K3Mo2Cl9 (P63/mmc)

The starting structure is that of Cs3W2Cl9 (P6_3/mmc), with Cs replaced by K and W replaced by Mo.

Method
We optimised the atoms and lattice with plane-wave PBE in VASP, keeping the symmetry. For comparison we relaxed it with the machine-learned potential MACE-MPA-0+D3(BJ).

Computing times, on virtual CPUs of a shared server
Method | k-points | One run
PBE (VASP) | 3×3×1 | 6.6 min on 8 CPUs
MACE-MPA-0+D3(BJ) | n/a | under 1 s on 1 CPU
One run is the wall time to compute the 28-atom cell from scratch, at fixed geometry with those k-points, plus any analysis of its bands, orbitals and charges, which differs between methods.

A machine-learned potential finds that this structure, once disturbed, distorts and gains at least 7 meV per atom. The spins were started parallel, and another order may lie lower.

Structure
data_K3Mo2Cl9
_symmetry_space_group_name_H-M 'P63/mmc'
_symmetry_Int_Tables_number 194
_cell_length_a 7.173
_cell_length_b 7.173
_cell_length_c 17.629
_cell_angle_alpha 90
_cell_angle_beta 90
_cell_angle_gamma 120
loop_
_atom_site_label
_atom_site_fract_x
_atom_site_fract_y
_atom_site_fract_z
Cl1 0.501 0.002 0.25
Cl2 0.3489 0.1744 0.0932
K1 0.3333 0.6667 0.0587
K2 0 0 0.25
Mo1 0.6667 0.3333 0.1716

Properties
Property | PBE | MACE-MPA-0+D3(BJ)
Band gap (eV) | 0.90 | n/a
Formation energy (eV/atom) | −1.401 | −1.580
Spin moment per atom (μB) | 0.29 | n/a
Volume per atom (Å³) | 28.06 | 25.97
Bulk modulus (GPa) | n/a | 16
Highest TO phonon at Γ (cm⁻¹) | 340 | 347

In PBE the valence edge is mainly Mo d; the conduction edge is mainly Mo d.

Stability
At 0 K, PBE finds it unstable, with imaginary vibration at the zone centre (down to 42i cm⁻¹).